Relaxed structures: NaBi

Films of NaBi with (110) faces were cut to different thicknesses. Each has the bulk's composition, and bare surfaces. Indices refer to the conventional cell of the ordered crystal (P4/mmm). On the cubic axes of the simpler crystal in which Na and Bi aren't told apart, (110) is of the type {100}. The in-plane lattice was held at the bulk's, and all atoms relaxed.

NaBi (P4/mmm), relaxed in AM05 (SIESTA):
{"group": "P4/mmm", "cell": {"a": 3.433, "c": 4.829}, "sites": [["Bi", "1a", 0, 0, 0], ["Na", "1d", 0.5, 0.5, 0.5]]}

The (110) surface of NaBi (P4/mmm), 7.2 Å film, relaxed in PBEsol (VASP):
6
Lattice="4.8106 0 0 0 4.8081 0 0 0 17.7857" pbc="T T F"
Na 2.405 0 6.145
Bi 0 2.404 6.565
Bi 0 0 8.893
Na 2.405 2.404 8.893
Bi 0 2.404 11.22
Na 2.405 0 11.641

The (110) surface of NaBi (P4/mmm), 7.2 Å film, relaxed in AM05 (SIESTA):
6
Lattice="4.8285 0 0 0 4.8555 0 0 0 17.7857" pbc="T T F"
Na 2.414 0 6.176
Bi 0 2.428 6.528
Bi 0 0 8.893
Na 2.414 2.428 8.893
Bi 0 2.428 11.257
Na 2.414 0 11.61

The (110) surface of NaBi (P4/mmm), 9.6 Å film, relaxed in PBEsol (VASP):
8
Lattice="4.8106 0 0 0 4.8081 0 0 0 20.1786" pbc="T T F"
Na 2.405 0 6.266
Bi 0 2.404 6.709
Bi 0 0 8.756
Na 2.405 2.404 8.912
Na 2.405 0 11.266
Bi 0 2.404 11.422
Bi 0 0 13.469
Na 2.405 2.404 13.913

The (110) surface of NaBi (P4/mmm), 9.6 Å film, relaxed in AM05 (SIESTA):
8
Lattice="4.8285 0 0 0 4.8555 0 0 0 20.1786" pbc="T T F"
Na 2.414 0 6.292
Bi 0 2.428 6.665
Bi 0 0 8.744
Na 2.414 2.428 8.901
Na 2.414 0 11.278
Bi 0 2.428 11.435
Bi 0 0 13.513
Na 2.414 2.428 13.886

The (110) surface of NaBi (P4/mmm), 12.0 Å film, relaxed in PBEsol (VASP):
10
Lattice="4.8106 0 0 0 4.8081 0 0 0 22.5714" pbc="T T F"
Na 2.405 0 6.164
Bi 0 2.404 6.564
Bi 0 0 8.746
Na 2.405 2.404 8.861
Na 2.405 0 11.286
Bi 0 2.404 11.286
Na 2.405 2.404 13.711
Bi 0 0 13.825
Bi 0 2.404 16.007
Na 2.405 0 16.408

The (110) surface of NaBi (P4/mmm), 12.0 Å film, relaxed in AM05 (SIESTA):
10
Lattice="4.8285 0 0 0 4.8555 0 0 0 22.5714" pbc="T T F"
Na 2.414 0 6.166
Bi 0 2.428 6.501
Bi 0 0 8.715
Na 2.414 2.428 8.835
Na 2.414 0 11.286
Bi 0 2.428 11.286
Na 2.414 2.428 13.737
Bi 0 0 13.857
Bi 0 2.428 16.07
Na 2.414 0 16.406

The (110) surface of NaBi (P4/mmm), 14.4 Å film, relaxed in PBEsol (VASP):
12
Lattice="4.8106 0 0 0 4.8081 0 0 0 24.9643" pbc="T T F"
Na 2.405 0 6.236
Bi 0 2.404 6.66
Bi 0 0 8.718
Na 2.405 2.404 8.889
Na 2.405 0 11.233
Bi 0 2.404 11.414
Bi 0 0 13.55
Na 2.405 2.404 13.731
Na 2.405 0 16.075
Bi 0 2.404 16.246
Bi 0 0 18.305
Na 2.405 2.404 18.728

The (110) surface of NaBi (P4/mmm), 14.4 Å film, relaxed in AM05 (SIESTA):
12
Lattice="4.8285 0 0 0 4.8555 0 0 0 24.9643" pbc="T T F"
Na 2.414 0 6.236
Bi 0 2.428 6.586
Bi 0 0 8.681
Na 2.414 2.428 8.852
Na 2.414 0 11.225
Bi 0 2.428 11.402
Bi 0 0 13.563
Na 2.414 2.428 13.74
Na 2.414 0 16.112
Bi 0 2.428 16.283
Bi 0 0 18.378
Na 2.414 2.428 18.729
